Relaxed structures: CsCoC4O4

In CsCoC4O4, every Cs atom was replaced by Li, Na, K or Rb. Each began in the structure of CsCoC4O4, and the atoms and the lattice relaxed within its symmetry.

CsCoC4O4 (I-4), relaxed in HSE06 (VASP):
{"group": "I-4", "cell": {"a": 8.599, "c": 5.422}, "sites": [["C", "8g", 0.0488, 0.3466, 0.5567], ["Co", "2d", 0, 0.5, 0.75], ["Cs", "2a", 0, 0, 0], ["O", "8g", 0.081, 0.2451, 0.4245]]}

CsCoC4O4 (I-4), relaxed in LDA (SIESTA):
{"group": "I-4", "cell": {"a": 7.899, "c": 5.146}, "sites": [["C", "8g", 0.0753, 0.3424, 0.5487], ["Co", "2d", 0, 0.5, 0.75], ["Cs", "2a", 0, 0, 0], ["O", "8g", 0.1269, 0.2354, 0.4081]]}

LiCoC4O4 (I-4m2), unstable to distortion according to a learned potential, relaxed in PBEsol (Quantum ESPRESSO):
{"group": "I-4m2", "cell": {"a": 7.75, "c": 4.438}, "sites": [["C", "8i", 0, 0.3235, 0.5075], ["Co", "2d", 0, 0.5, 0.75], ["Li", "2a", 0, 0, 0], ["O", "8i", 0, 0.2114, 0.3291]]}

LiCoC4O4 (I-4m2), unstable to distortion according to a learned potential, relaxed in HSE06 (VASP):
{"group": "I-4m2", "cell": {"a": 7.865, "c": 4.45}, "sites": [["C", "8i", 0, 0.3248, 0.5099], ["Co", "2d", 0, 0.5, 0.75], ["Li", "2a", 0, 0, 0], ["O", "8i", 0, 0.2139, 0.3363]]}

NaCoC4O4 (I-4m2), relaxed in PBEsol (Quantum ESPRESSO):
{"group": "I-4m2", "cell": {"a": 8.035, "c": 4.738}, "sites": [["C", "8i", 0, 0.3311, 0.5214], ["Co", "2d", 0, 0.5, 0.75], ["Na", "2a", 0, 0, 0], ["O", "8i", 0, 0.2229, 0.3552]]}

NaCoC4O4 (I-4m2), relaxed in HSE06 (VASP):
{"group": "I-4m2", "cell": {"a": 8.144, "c": 4.732}, "sites": [["C", "8i", 0, 0.332, 0.5231], ["Co", "2d", 0, 0.5, 0.75], ["Na", "2a", 0, 0, 0], ["O", "8i", 0, 0.2246, 0.3611]]}

KCoC4O4 (I-4), relaxed in PBEsol (Quantum ESPRESSO):
{"group": "I-4", "cell": {"a": 8.277, "c": 5.023}, "sites": [["C", "8g", 0.0319, 0.3385, 0.5367], ["Co", "2d", 0, 0.5, 0.75], ["K", "2a", 0, 0, 0], ["O", "8g", 0.0522, 0.2329, 0.3846]]}

KCoC4O4 (I-4), relaxed in HSE06 (VASP):
{"group": "I-4", "cell": {"a": 8.458, "c": 5.043}, "sites": [["C", "8g", 0.0264, 0.3397, 0.5394], ["Co", "2d", 0, 0.5, 0.75], ["K", "2a", 0, 0, 0], ["O", "8g", 0.0432, 0.2352, 0.3924]]}

RbCoC4O4 (I-4), relaxed in PBEsol (Quantum ESPRESSO):
{"group": "I-4", "cell": {"a": 8.316, "c": 5.16}, "sites": [["C", "8g", 0.0466, 0.3418, 0.5446], ["Co", "2d", 0, 0.5, 0.75], ["O", "8g", 0.0767, 0.2371, 0.4004], ["Rb", "2a", 0, 0, 0]]}

RbCoC4O4 (I-4), relaxed in HSE06 (VASP):
{"group": "I-4", "cell": {"a": 8.541, "c": 5.198}, "sites": [["C", "8g", 0.0366, 0.3428, 0.5469], ["Co", "2d", 0, 0.5, 0.75], ["O", "8g", 0.0602, 0.2395, 0.4066], ["Rb", "2a", 0, 0, 0]]}

RbCoC4O4 (I-4), relaxed in LDA (SIESTA):
{"group": "I-4", "cell": {"a": 7.82, "c": 4.98}, "sites": [["C", "8g", 0.068, 0.339, 0.5384], ["Co", "2d", 0, 0.5, 0.75], ["O", "8g", 0.1123, 0.2307, 0.3873], ["Rb", "2a", 0, 0, 0]]}

RbCoC4O4 (I-4), held on the lattice of CsCoC4O4, relaxed in r2SCAN (VASP):
{"group": "I-4", "cell": {"a": 8.33, "c": 5.309}, "sites": [["C", "8g", 0.0447, 0.3417, 0.5467], ["Co", "2d", 0, 0.5, 0.75], ["O", "8g", 0.0729, 0.2393, 0.4028], ["Rb", "2a", 0, 0, 0]]}

RbCoC4O4 (I-4), held on the lattice of CsCoC4O4, relaxed in PBEsol (Quantum ESPRESSO):
{"group": "I-4", "cell": {"a": 8.352, "c": 5.377}, "sites": [["C", "8g", 0.0328, 0.3416, 0.547], ["Co", "2d", 0, 0.5, 0.75], ["O", "8g", 0.0538, 0.2395, 0.401], ["Rb", "2a", 0, 0, 0]]}

RbCoC4O4 (I-4), held on the lattice of CsCoC4O4, relaxed in HSE06 (VASP):
{"group": "I-4", "cell": {"a": 8.603, "c": 5.428}, "sites": [["C", "8g", 0.0159, 0.343, 0.5494], ["Co", "2d", 0, 0.5, 0.75], ["O", "8g", 0.026, 0.2424, 0.4075], ["Rb", "2a", 0, 0, 0]]}
